Crystal record: TaNb5Ir2 (I4/mmm)

TaNb5Ir2 was built from Ta3Ru (P4/mmm) by replacing 83.3% of the Ta by Nb in an ordered pattern, then replacing Ru by Ir.

Method
PBEsol: plane-wave DFT (our DFT code), gave the structure
HSE06: hybrid DFT (our DFT code), relaxed for itself
PET-OMat-S: machine-learned potential, relaxed for itself
r2SCAN: meta-GGA DFT (our DFT code), relaxed for itself

Computing times, on virtual CPUs of a shared AMD EPYC server
Method | k-points | One run
PBEsol (our DFT code) | 8×8×8 | 35 s on 1 CPU
r2SCAN (our DFT code) | 8×8×8 | 30 s on 1 CPU
MS-PBEl (VASP) | 8×8×8 | not given
HSE06 (our DFT code) | 7×7×7 | 32 s on 8 CPUs
PET-OMat-S | n/a | under 1 s on 1 CPU
One run is the wall time to compute the 8-atom cell from scratch, at fixed geometry with those k-points, plus any analysis of its bands, orbitals and charges, which differs between methods.

HSE06 tends to make a metal's bands too wide and its moments too large, so a GGA is often nearer to measurement. The density of states is a broadened average over interpolated bands, and can be 20% or more from the value at the Fermi level itself.

Structure
{"space_group": "I4/mmm (No. 139)", "abc_angstrom": [4.603, 4.603, 12.599], "angles": [90, 90, 90], "sites": [["Ir", "4e", 0, 0, 0.2501], ["Nb", "2a", 0, 0, 0], ["Ta", "2b", 0, 0, 0.5], ["Nb", "8g", 0, 0.5, 0.1273]]}

Properties
Formation energy (eV/atom): PBEsol gives −0.259, HSE06 gives −0.339, PET-OMat-S gives −0.263, r2SCAN gives −0.304
Volume per atom (Å³): PBEsol gives 16.69, HSE06 gives 16.86, PET-OMat-S gives 17.36, r2SCAN gives 17.05
Bulk modulus (GPa): PBEsol gives 230, r2SCAN gives 224
Density of states at E_F (states/eV per atom): PBEsol gives 0.84, HSE06 gives 0.68, r2SCAN gives 0.80
Shear modulus (GPa): PBEsol gives 49, r2SCAN gives 38
Debye temperature from elasticity (K): PBEsol gives 258, r2SCAN gives 227

It has no band gap in PBEsol, and the states at the Fermi level are mainly Nb d and Ir d. It has none in HSE06 either.

Stability
At 0 K, PBEsol finds no imaginary vibration at the zone centre, though HSE06 finds it unstable against strain.